Computed properties of Sn4CSi3 (Pmm2)

This crystal was modelled from Sn4GeSi3 (Pmm2; itself made from Si by substitution) by replacing Ge by C.

Method
We optimised the atoms and lattice with plane-wave r2SCAN in VASP, keeping the symmetry. For comparison we relaxed it with PBE (GPAW), the machine-learned potential PET-OMat-S and LDA (VASP).

Computing times, on virtual CPUs of a shared server
Method | k-points | One run
r2SCAN (VASP) | 9×9×3 | not given
r2SCAN (GPAW) | 9×9×3 | 3.9 min on 8 CPUs
PBE (GPAW) | 9×9×3 | 3.5 min on 2 CPUs
LDA (VASP) | 9×9×3 | not given
LAK (VASP) | 9×9×3 | not given
PET-OMat-S | n/a | under 1 s on 1 CPU
One run is the wall time to compute the 8-atom cell from scratch, at fixed geometry with those k-points, plus any analysis of its bands, orbitals and charges, which differs between methods.

The density of states is a broadened average over interpolated bands, and can be 20% or more from the value at the Fermi level itself. The formation energy's elemental references include diamond-cubic C.

Structure
The crystal is orthorhombic (Pmm2). Its primitive cell in POSCAR format:
Sn4CSi3
1.0
0 0 4.12
3.9808 0 0
0 11.7427 0
Si C Sn
3 1 4
Direct
0.5 0 0.4025
0.5 0.5 0.5133
0.5 0.5 0.9776
0 0 0.7452
0 0 0.2711
0 0.5 0.6459
0.5 0 0.8393
0 0.5 0.1051

Properties
Property | Method and value
Formation energy (eV/atom) | r2SCAN gives 0.433, PBE gives 0.424, PET-OMat-S gives 0.422, LDA gives 0.441
Volume per atom (Å³) | r2SCAN gives 24.07, PBE gives 24.63, PET-OMat-S gives 24.68, LDA gives 23.56
Bulk modulus (GPa) | PET-OMat-S gives 62
Density of states at E_F (states/eV per atom) | r2SCAN gives 0.16, PBE gives 0.17, LDA gives 0.17

It has no band gap in r2SCAN. The tight-binding model GFN1-xTB has no result, as its cell changes shape by over a third as it relaxes.

Stability
At 0 K, PET-OMat-S finds no imaginary vibration in a supercell of 32 atoms. In r2SCAN it is unstable against its elements.